Relaxed structures: SnSe2

A uniaxial stress strained SnSe2 along [1-100]. Positive strain is tensile. The atoms and the rest of the lattice relaxed, so that the only stress is the imposed one.

SnSe2 (P-3m1), +0.5% uniaxial strain along [1-100], relaxed in PBE+D3(BJ) (GPAW):
{"group": "C2/m", "cell": {"a": 6.676, "b": 3.831, "c": 5.986, "beta": 90.05}, "sites": [["Se", "4i", 0.1667, 0.5, 0.7346], ["Sn", "2a", 0, 0, 0]]}

SnSe2 (P-3m1), +1% uniaxial strain along [1-100], relaxed in PBE+D3(BJ) (GPAW):
{"group": "C2/m", "cell": {"a": 6.709, "b": 3.828, "c": 5.971, "beta": 90.12}, "sites": [["Se", "4i", 0.1666, 0.5, 0.7343], ["Sn", "2a", 0, 0, 0]]}

SnSe2 (P-3m1), +1.5% uniaxial strain along [1-100], relaxed in PBE+D3(BJ) (GPAW):
{"group": "C2/m", "cell": {"a": 6.742, "b": 3.825, "c": 5.955, "beta": 90.19}, "sites": [["Se", "4i", 0.1666, 0.5, 0.7341], ["Sn", "2a", 0, 0, 0]]}

SnSe2 (P-3m1), +1.5% uniaxial strain along [1-100], other dimensions held, relaxed in PBE+D3(BJ) (GPAW):
{"group": "C2/m", "cell": {"a": 6.742, "b": 3.835, "c": 5.999, "beta": 90.0}, "sites": [["Se", "4i", 0.167, 0.5, 0.736], ["Sn", "2a", 0, 0, 0]]}
